Triclinic RbKH2S2O6 from first principles

This crystal was built from KHSeO3 (P-1) by replacing Se by S, then making a 1 + 1 superlattice of K and Rb (001) planes.

HSE06: hybrid DFT (VASP), gave the structure
r2SCAN: meta-GGA DFT (VASP), relaxed for itself
MACE-MPA-0+D3(BJ): machine-learned potential, relaxed for itself

Computing times, on virtual CPUs of a shared Intel Xeon server
Method | k-points | One run
HSE06 (VASP) | 3×3×3 | 5.8 min on 8 CPUs
r2SCAN (VASP) | 6×5×5 | 5 min on 2 CPUs
revTPSS (VASP) | 6×5×5 | 7.4 min on 2 CPUs
TASK (VASP) | 6×5×5 | 23 min on 2 CPUs
B3LYP (VASP) | 3×3×3 | 84 s on 16 CPUs
HSE06+BSE (VASP) | 4×4×4 | 12 min on 16 CPUs
MACE-MPA-0+D3(BJ) | n/a | under 1 s on 1 CPU
One run is the wall time to compute the 12-atom cell from scratch, at fixed geometry with those k-points, plus any analysis of its bands, orbitals and charges, which differs between methods. Semilocal runs correct the energies, forces and stresses of HSE06 (VASP) for a coarse k-mesh, and a single run's time leaves them out. The time of a method with +BSE in its name includes its semilocal bands and screening, but not the run whose gap it borrows.

The formation energy's elemental references include the S8 molecule. The HSE06 k-mesh is coarse, which can put its gap about 0.05 eV off.

Property | Method and value
Band gap (eV) | HSE06 gives 6.43, r2SCAN gives 5.33
Formation energy (eV/atom) | HSE06 gives −1.489, r2SCAN gives −1.541, MACE-MPA-0+D3(BJ) gives −1.661
Volume per atom (Å³) | HSE06 gives 15.01, r2SCAN gives 14.20, MACE-MPA-0+D3(BJ) gives 14.83
Bulk modulus (GPa) | MACE-MPA-0+D3(BJ) gives 21
Harmonic-mean electron mass (m_e) | r2SCAN gives 1.465

In HSE06 the gap is indirect. Excitons were added by the Bethe-Salpeter equation (HSE06+BSE, in VASP), on PBEsol bands moved rigidly to the gap of HSE06. In tests, such excitons' binding energies lay up to 35% above those of published calculations. The ions are held still. In a polar crystal their screening weakens the real binding, at times severalfold if it is well under 1 eV. The equation's k-mesh and limited bands can put its refractive index 5% off, or 10% near the absorption edge. HSE06's gap is often 1 to 3 eV too narrow in a wide-gap crystal, and about 1 eV in a thin film, which puts the excitons too low by as much, and an index up to 15% too high. In HSE06+BSE, the lowest direct exciton's binding energy is 2.30 eV, the lowest bright exciton's energy is 4.38 eV and the mean refractive index at 589 nm is 1.69. The binding energy counts from the smallest direct gap, and that exciton is dark or weak.

At 0 K, MACE-MPA-0+D3(BJ) finds no imaginary vibration in a supercell of 24 atoms.

The crystal is triclinic (P1). Its primitive cell in extended XYZ format, in Å:
12
Lattice="5.0098 0.0295 0.0139 -0.0541 5.8563 -0.019 1.8303 1.9925 6.1365" pbc="T T T"
H 4.594 1.508 2.948
H 2.225 6.359 3.173
O 4.014 1.412 1.244
O 2.755 6.499 4.803
O 4.814 1.693 3.901
O 2.019 6.168 2.213
O 4.651 5.115 4.263
O 2.155 2.752 1.98
Rb 4.733 4.387 1.479
K 1.989 3.468 4.639
S 4.251 6.391 4.896
S 2.515 1.517 1.248

K has 5 O at 2.76 to 2.96 Å; Rb has 8 O at 2.88 to 3.33 Å; S has 3 O at 1.48 to 1.62 Å.